Computed properties of BaPbZr2O6 (Pm)

BaPbZr2O6 was built from BaPbTi2O6 (Pm; itself made from BaTiO3 by substitution) by replacing Ti by Zr.

VASP relaxed the cell in PBEsol, with PBE PAW potentials (O, Zr_sv, Ba_sv, Pb_d), a 520 eV cutoff, Gaussian smearing of 0.1 eV. A copy was also relaxed with the machine-learned potential MACE-MPA-0.

Computing times, on virtual CPUs of a shared server
Method | k-points | One run
PBEsol (VASP) | 8×6×6 | 2.8 min on 4 CPUs
MACE-MPA-0 | n/a | under 1 s on 1 CPU
One run is the wall time to compute the 10-atom cell from scratch, at fixed geometry with those k-points, plus any analysis of its bands, orbitals and charges, which differs between methods.

Spin-orbit coupling is left out of the properties listed below, though the crystal holds Pb.

The crystal is monoclinic (Pm). Its primitive cell in JSON:
{"lattice_angstrom": [[-4.1802, 0.0, -0.0092], [0.0, -5.9033, 0.0], [0.0345, 0.0, 5.9291]], "species": ["O", "O", "O", "O", "O", "O", "Zr", "Zr", "Ba", "Pb"], "fractional": [[0.4692, 0.7434, 0.265], [0.4692, 0.2566, 0.265], [0.9885, 0.0, 0.5013], [0.4787, 0.239, 0.7712], [0.4787, 0.761, 0.7712], [0.9893, 0.5, 0.0384], [0.501, 0.0, 0.507], [0.5007, 0.5, 0.991], [0.0009, 0.0, 0.0016], [0.0662, 0.5, 0.4461]]}

At 0 K, MACE-MPA-0 finds it unstable, with imaginary vibration at the zone centre (down to 27i cm⁻¹).

Band gap (eV): PBEsol gives 3.32
Formation energy (eV/atom): PBEsol gives −2.979, MACE-MPA-0 gives −2.989
Volume per atom (Å³): PBEsol gives 14.63, MACE-MPA-0 gives 15.38
Harmonic-mean electron mass (m_e): PBEsol gives 0.698

In PBEsol the gap is indirect; the valence edge is mainly O p and Pb s; the conduction edge is mainly Zr d.

A sample of this composition has been made, with a cell that fits Pm-3m (Pokharel et al., 2018).